Crystal record: SrCaRh2In8 (Pmm2)

SrCaRh2In8 was derived from SrIrIn4 (Pmma) by replacing 50% of the Sr by Ca in an ordered pattern, then replacing Ir by Rh.

The geometry is from r2SCAN (VASP, 450 eV cutoff) under symmetry constraints. Values from PBEsol (VASP) and the machine-learned potential PET-OMat-S follow a separate relaxation.

Computing times, on virtual CPUs of a shared Intel Xeon server
Method | k-points | One run
r2SCAN (VASP) | 4×8×5 | 4 min on 16 CPUs
PBEsol (VASP) | 4×8×5 | 2.3 min on 6 CPUs
PET-OMat-S | n/a | under 1 s on 1 CPU
One run is the wall time to compute the 12-atom cell from scratch, at fixed geometry with those k-points, plus any analysis of its bands, orbitals and charges, which differs between methods.

The density of states is a broadened average over interpolated bands, and can be 20% or more from the value at the Fermi level itself.

The crystal is orthorhombic (Pmm2). Its primitive cell in POSCAR format:
SrCaRh2In8
1.0
8.6789 0 0
0 4.3182 0
0 0 7.5644
Ca Sr In Rh
1 1 8 2
Direct
0.25 0 0.3995
0.75 0 0.6062
0.0031 0 0.0018
0.4969 0 0.0018
0.25 0.5 0.0654
0.75 0.5 0.9422
0.0682 0.5 0.6875
0.9372 0.5 0.3081
0.4318 0.5 0.6875
0.5628 0.5 0.3081
0.25 0 0.8051
0.75 0 0.1869

Formation energy (eV/atom): r2SCAN gives −0.526, PBEsol gives −0.450, PET-OMat-S gives −0.412
Volume per atom (Å³): r2SCAN gives 23.62, PBEsol gives 22.99, PET-OMat-S gives 24.20
Bulk modulus (GPa): PET-OMat-S gives 58
Density of states within 0.4 eV of E_F (states/eV per atom): r2SCAN gives 0.26, PBEsol gives 0.28

It has no band gap in r2SCAN, and the states at the Fermi level are mainly In p and Rh d.

At 0 K, PET-OMat-S finds no imaginary vibration in a supercell of 24 atoms.